Crystal record: Ru2IrZn6Pd3 (Cmmm)

Ru2IrZn6Pd3 was built from CoPt2Pd (P4/mmm) by replacing Co by Ir, then replacing Pt by Zn, then replacing 66.7% of the Ir by Ru in an ordered pattern.

Structure relaxed by r2SCAN in a DFT program. Relaxed separately: the hybrid HSE06 and the machine-learned potential PET-MAD-S 1.6.

Computing times, on virtual CPUs of a shared AMD EPYC server
Method | k-points | One run
r2SCAN | 8×5×8 | 1.7 min on 1 CPU
HSE06 | 8×5×8 | 83 s on 12 CPUs
PET-MAD-S 1.6 | n/a | under 1 s on 1 CPU
One run is the wall time to compute the 12-atom cell from scratch, at fixed geometry with those k-points, plus any analysis of its bands, orbitals and charges, which differs between methods.

HSE06 tends to make a metal's bands too wide and its moments too large, so a GGA is often nearer to measurement. The density of states is a broadened average over interpolated bands, and can be 20% or more from the value at the Fermi level itself.

The crystal is orthorhombic (Cmmm). Its primitive cell in extended XYZ format, in Å:
12
Lattice="-3.006 -3.006 0 0 0 -6.041 3.0038 -6.0098 0" pbc="T T T"
Ru 2.983 -5.989 0
Ru 0.02 -6.032 0
Ir -0.001 -3.005 0
Pd -3.004 -3.008 -3.02
Pd -0.001 -3.005 -3.02
Pd -0.003 -6.009 -3.02
Zn -1.499 -1.507 -4.557
Zn -1.504 -4.508 -4.57
Zn 1.497 -4.503 -4.557
Zn -1.499 -1.507 -1.484
Zn -1.504 -4.508 -1.471
Zn 1.497 -4.503 -1.484

Property | r2SCAN | HSE06 | PET-MAD-S 1.6
Formation energy (eV/atom) | −0.301 | −0.361 | −0.321
Volume per atom (Å³) | 13.64 | 13.79 | 13.65
Density of states within 0.4 eV of E_F (states/eV per atom) | 0.66 | 0.51 | n/a

It has no band gap in r2SCAN, and the states at the Fermi level are mainly Ru d. It has none in HSE06 either.

At 0 K, r2SCAN finds it unstable, with imaginary vibration at the zone centre (down to 44i cm⁻¹).